Computed properties of InGa3AlAs5 (Cm)

The starting structure is that of GaAs (F-43m), with 1/5 of the Ga replaced by Al and 1/5 of the Ga replaced by In in one ordered arrangement.

Method
Structure relaxed by PBE in the program GPAW. Also run on that structure: the hybrid HSE06@PBE (GPAW). Relaxed separately: the machine-learned potential PET-OMAD-S.

Computing times, on virtual CPUs of a shared server
Method | k-points | One run
PBE (GPAW) | 6×5×6 | 3.6 min on 4 CPUs
HSE06@PBE (GPAW) | 4×3×4 | 7.7 min on 4 CPUs
PET-OMAD-S | n/a | under 1 s on 1 CPU
One run is the wall time to compute the 10-atom cell from scratch, at fixed geometry with those k-points, plus any analysis of its bands, orbitals and charges, which differs between methods.

Structure
The crystal is monoclinic (Cm). Its primitive cell in POSCAR format:
InGa3AlAs5
1.0
0 4.1305 0
-1.5901 0 5.6185
10.7312 -2.0653 -0.0005
Al Ga As In
1 3 5 1
Direct
0.9977 0.9966 0.9953
0.5968 0.5976 0.1936
0.8032 0.8036 0.6064
0.4026 0.401 0.8052
0.5 0.241 0
0.0936 0.8374 0.1873
0.6999 0.4782 0.3999
0.3057 0.0488 0.6115
0.9006 0.6455 0.8013
0.1998 0.2004 0.3996

Al has 4 As at 2.48 to 2.50 Å; In has 4 As at 2.63 to 2.66 Å; Ga has 4 As at 2.49 to 2.52 Å.

Properties
Method | Band gap (eV) | Formation energy (eV/atom) | Volume per atom (Å³) | Bulk modulus (GPa)
PBE | 0.18 | −0.345 | 24.90 | n/a
HSE06@PBE | 0.81 | n/a | n/a | n/a
PET-OMAD-S | n/a | −0.302 | 23.79 | 61

The PBE gap is so narrow that the bands may be crossed or inverted.

Stability
At 0 K, PET-OMAD-S finds no imaginary vibration in a supercell of 80 atoms.